Relaxed structures: In2AlAs3

Films of In2AlAs3 with (110) faces were cut to different thicknesses. Each has the bulk's composition, and bare surfaces. Indices refer to the conventional cell of the ordered crystal (C2221). On the cubic axes of the simpler crystal in which Al and In aren't told apart, (110) is of the type {310}. The in-plane lattice was held at the bulk's, and all atoms relaxed.

The (110) surface of In2AlAs3 (C2221), 5.6 Å film, relaxed in PBEsol:
12
Lattice="5.942 0 0 0 9.3859 0 0 0 17.712" pbc="T T F"
In 0.214 7.994 6.521
As 3.676 2.702 6.888
As 5.508 1.179 7.507
As 3.71 7.131 7.956
Al 1.691 2.217 8.406
In 4.512 4.678 8.365
In 1.541 6.591 9.347
Al 4.662 9.052 9.306
As 0.739 4.138 9.756
As 2.537 0.704 10.205
As 0.705 8.567 10.824
In 3.185 3.275 11.191

The (110) surface of In2AlAs3 (C2221), 11.3 Å film, relaxed in PBEsol:
24
Lattice="5.942 0 0 0 9.3859 0 0 0 23.3508" pbc="T T F"
As 3.613 2.464 6.734
In 0.342 7.564 6.943
As 5.536 0.969 7.483
In 4.228 4.77 7.861
As 3.143 7.181 8.19
Al 1.627 2.223 8.369
As 0.425 4.22 9.264
Al 4.499 9.008 9.345
As 2.934 1.293 10.245
In 1.725 6.296 10.267
In 4.57 3.237 11.009
As 0.038 8.106 11.147
As 3.009 5.046 12.204
In 1.599 0.529 12.341
As 5.905 2.473 13.106
In 4.696 6.856 13.084
Al 1.528 4.144 14.005
As 3.396 8.932 14.087
Al 4.598 1.543 14.982
As 0.172 5.971 15.161
In 1.257 8.382 15.49
As 2.565 2.797 15.868
In 3.313 5.588 16.408
As 0.642 1.302 16.616

The (110) surface of In2AlAs3 (C2221), 16.9 Å film, relaxed in PBEsol:
36
Lattice="5.942 0 0 0 9.3859 0 0 0 28.9897" pbc="T T F"
As 3.581 2.48 6.728
In 0.282 7.585 6.915
As 5.514 0.989 7.461
In 4.201 4.768 7.887
As 3.092 7.183 8.146
Al 1.613 2.23 8.388
As 0.364 4.176 9.333
Al 4.442 9.028 9.296
In 1.67 6.283 10.219
As 2.927 1.308 10.272
As 5.914 8.1 11.07
In 4.571 3.211 11.15
As 2.985 5.096 12.168
In 1.512 0.477 12.288
In 4.561 7 13.033
As 0.025 2.412 13.245
Al 1.554 4.203 13.988
As 3.185 8.97 14.108
As 0.214 6.065 14.882
Al 4.525 1.446 15.002
As 2.996 3.237 15.745
In 1.59 8.035 15.957
In 4.483 5.172 16.702
As 0.014 0.553 16.822
In 1.6 2.438 17.839
As 2.943 6.935 17.92
As 5.898 4.341 18.717
In 4.641 8.752 18.771
As 3.335 1.473 19.657
Al 1.471 6.007 19.694
Al 4.584 3.419 20.601
As 0.121 7.852 20.844
In 1.23 0.881 21.103
As 2.543 4.66 21.528
In 3.253 7.45 22.074
As 0.61 3.169 22.261
